Relaxed structures: MgTi2O5

One point defect at a time was put into MgTi2O5: O vacancy (next to 2 Mg and 2 Ti); Mg vacancy. The perfect cell has 48 atoms. Its lattice was held, and the atoms relaxed.

A neutral O vacancy (next to 2 Mg and 2 Ti) in MgTi2O5 (Cmcm), 48-atom cell, spin-polarized, relaxed in PBE (VASP):
{"group": "Amm2", "cell": {"a": 10.116, "b": 11.264, "c": 9.814}, "sites": [["Mg", "2a", 0, 0, 0.5239], ["Mg", "2b", 0.5, 0, 0.1318], ["Mg", "4d", 0, 0.1842, 0.0176], ["Mg", "4e", 0.5, 0.1711, 0.6379], ["O", "2b", 0.5, 0, 0.5571], ["O", "4c", 0.1408, 0, 0.382], ["O", "4c", 0.1927, 0, 0.6511], ["O", "4c", 0.3185, 0, 0.0201], ["O", "4c", 0.371, 0, 0.2935], ["O", "4d", 0, 0.1603, 0.6116], ["O", "4e", 0.5, 0.1669, 0.0475], ["O", "8f", 0.1367, 0.1635, 0.8765], ["O", "8f", 0.163, 0.1539, 0.1453], ["O", "8f", 0.3087, 0.1703, 0.5242], ["O", "8f", 0.3627, 0.1764, 0.7854], ["Ti", "4c", 0.2089, 0, 0.2105], ["Ti", "4c", 0.3152, 0, 0.4811], ["Ti", "8f", 0.1809, 0.1687, 0.6975], ["Ti", "8f", 0.3175, 0.1661, 0.9621]]}

A neutral Mg vacancy in MgTi2O5 (Cmcm), 48-atom cell, spin-polarized, relaxed in PBE (VASP):
{"group": "Amm2", "cell": {"a": 10.116, "b": 11.264, "c": 9.814}, "sites": [["Mg", "2b", 0.5, 0, 0.1352], ["Mg", "4d", 0, 0.1647, 0.0263], ["Mg", "4e", 0.5, 0.165, 0.6365], ["O", "2a", 0, 0, 0.1165], ["O", "2b", 0.5, 0, 0.5479], ["O", "4c", 0.1405, 0, 0.3778], ["O", "4c", 0.1945, 0, 0.6543], ["O", "4c", 0.3158, 0, 0.0169], ["O", "4c", 0.3646, 0, 0.2858], ["O", "4d", 0, 0.1749, 0.6305], ["O", "4e", 0.5, 0.1682, 0.0488], ["O", "8f", 0.1381, 0.1645, 0.8806], ["O", "8f", 0.1882, 0.1663, 0.1462], ["O", "8f", 0.311, 0.1663, 0.5194], ["O", "8f", 0.3635, 0.17, 0.7864], ["Ti", "4c", 0.1835, 0, 0.2011], ["Ti", "4c", 0.3111, 0, 0.4642], ["Ti", "8f", 0.1799, 0.1644, 0.6998], ["Ti", "8f", 0.3178, 0.1672, 0.9644]]}
